Computed properties of CaGa2SiO6 (Cc)

CaGa2SiO6 was built from CaAl2SiO6 (Cc) by replacing Al by Ga.

Method
We optimised the atoms and lattice with plane-wave HSE06 in VASP, keeping the symmetry. For comparison we relaxed it with r2SCAN (VASP) and the machine-learned potential SevenNet-l3i5.

Computing times, on virtual CPUs of a shared AMD EPYC server
Method | k-points | One run
HSE06 (VASP) | 2×2×3 | 12 min on 16 CPUs
r2SCAN (VASP) | 3×3×4 | 6.3 min on 2 CPUs
SCAN (VASP) | 3×3×4 | 8.2 min on 2 CPUs
TASK (VASP) | 3×3×4 | 23 min on 2 CPUs
HSEsol (VASP) | 2×2×2 | 4.1 min on 16 CPUs
SevenNet-l3i5 | n/a | 1.5 s on 1 CPU
One run is the wall time to compute the 20-atom cell from scratch, at fixed geometry with those k-points, plus any analysis of its bands, orbitals and charges, which differs between methods. Semilocal runs correct the energies, forces and stresses of HSE06 (VASP) for a coarse k-mesh, and a single run's time leaves them out.

The HSE06 k-mesh is coarse, which can put its gap about 0.1 eV off.

Properties
Band gap (eV): HSE06 gives 5.25, r2SCAN gives 4.10
Formation energy (eV/atom): HSE06 gives −2.537, r2SCAN gives −2.669, SevenNet-l3i5 gives −2.389
Volume per atom (Å³): HSE06 gives 11.27, r2SCAN gives 11.23, SevenNet-l3i5 gives 11.63
Harmonic-mean electron mass (m_e): r2SCAN gives 0.378

In HSE06 the gap is nearly direct; the valence edge is mainly O p; the conduction edge is mainly Ga s and O s.

Structure
{"space_group": "Cc (No. 9)", "abc_angstrom": [9.92, 8.796, 5.379], "angles": [90, 106.16, 90], "sites": [["O", "4a", 0.3943, 0.074, 0.6141], ["O", "4a", 0.3584, 0.2492, 0.0417], ["O", "4a", 0.3306, 0.5093, 0.2346], ["O", "4a", 0.1161, 0.0304, 0.7684], ["O", "4a", 0.1284, 0.2812, 0.4022], ["O", "4a", 0.1056, 0.5974, 0.3692], ["Ga", "4a", 0.4919, 0.0934, 0.9834], ["Ga", "4a", 0.2014, 0.0996, 0.5339], ["Si", "4a", 0.2757, 0.5935, 0.4641], ["Ca", "4a", 0.4982, 0.3129, 0.497]]}